Crystal record: PtIrAl (F-43m)

This crystal was built from PtCuAl (I-4m2; itself made from Al2Cu by substitution) by replacing Cu by Ir.

Method
The geometry is from PBE (VASP, 500 eV cutoff) under symmetry constraints. Values from the machine-learned potential PET-MAD-S 1.6 follow a separate relaxation.

Computing times, on virtual CPUs of a shared server
Method | k-points | One run
PBE (VASP) | 12×12×12 | 50 s on 1 CPU
TPSS (VASP) | 12×12×12 | 6.6 min on 1 CPU
PET-MAD-S 1.6 | n/a | under 1 s on 1 CPU
One run is the wall time to compute the 3-atom cell from scratch, at fixed geometry with those k-points, plus any analysis of its bands, orbitals and charges, which differs between methods.

A machine-learned potential finds that this structure, once disturbed, distorts and gains at least 398 meV per atom. The density of states is a broadened average over interpolated bands, and can be 20% or more from the value at the Fermi level itself. The Fermi velocity is from interpolated bands, which at times puts it 10 to 20% too low.

Structure
The crystal is cubic (F-43m). Its primitive cell in POSCAR format:
PtIrAl
1.0
-2.1138 2.1138 2.9891
2.1138 -2.1138 2.9891
2.1138 2.1138 -2.9891
Al Ir Pt
1 1 1
Direct
0.75 0.25 0.5
0.5 0.5 0
0.25 0.75 0.5

Properties
Property | Method and value
Formation energy (eV/atom) | PBE gives −0.152, PET-MAD-S 1.6 gives −0.266
Volume per atom (Å³) | PBE gives 17.81, PET-MAD-S 1.6 gives 17.43
Bulk modulus (GPa) | PET-MAD-S 1.6 gives 210
Density of states at E_F (states/eV per atom) | PBE gives 1.58
Mean Fermi velocity (10⁵ m/s) | PBE gives 2.2

It has no band gap in PBE, and the states at the Fermi level are mainly Pt d and Ir d.

Stability
At 0 K, PET-MAD-S 1.6 finds no imaginary vibration in a supercell of 24 atoms.